Computed properties of Bi8Se5S (C2/m)

This crystal was modelled from Bi4Se3 (R-3m) by replacing 16.7% of the Se by S in an ordered pattern.

How was it computed?
VASP relaxed the cell in rev-vdW-DF2, with PBE PAW potentials (S, Se, Bi_d), a 450 eV cutoff, Gaussian smearing of 0.1 eV.

Computing times, on virtual CPUs of a shared Intel Xeon server
Method | k-points | One run
rev-vdW-DF2 (VASP) | 7×4×7 | 2.7 min on 12 CPUs
r2SCAN+D3(BJ) (VASP) | 7×4×7 | 5.5 min on 8 CPUs
One run is the wall time to compute the 14-atom cell from scratch, at fixed geometry with those k-points, plus any analysis of its bands, orbitals and charges, which differs between methods.

The formation energy's elemental references include the S8 molecule. The density of states is a broadened average over interpolated bands, and can be 20% or more from the value at the Fermi level itself.

Where are the atoms?
The crystal is monoclinic (C2/m). Its primitive cell in extended XYZ format, in Å:
14
Lattice="2.1435 3.7126 0 6.4098 -3.7007 -0.008 -2.1277 -1.2466 -13.358" pbc="T T T"
S 0 0 0
Se 4.277 0.006 -0.004
Se 2.139 1.24 -10.065
Se 4.288 -2.476 -10.006
Se 4.287 -2.475 -3.301
Se 2.138 1.241 -3.36
Bi 6.429 -1.236 -7.572
Bi 2.143 -1.237 -7.563
Bi -0.003 0.002 -5.794
Bi 4.283 0.002 -5.803
Bi 6.44 -1.243 -1.769
Bi 2.111 -1.219 -1.813
Bi -0.014 0.008 -11.597
Bi 4.314 -0.016 -11.553

What does the calculation predict?
Property | rev-vdW-DF2
Formation energy (eV/atom) | −0.286
Volume per atom (Å³) | 30.28
Density of states within 0.4 eV of E_F (states/eV per atom) | 0.17

It has no band gap in rev-vdW-DF2, and the states at the Fermi level are mainly Bi p.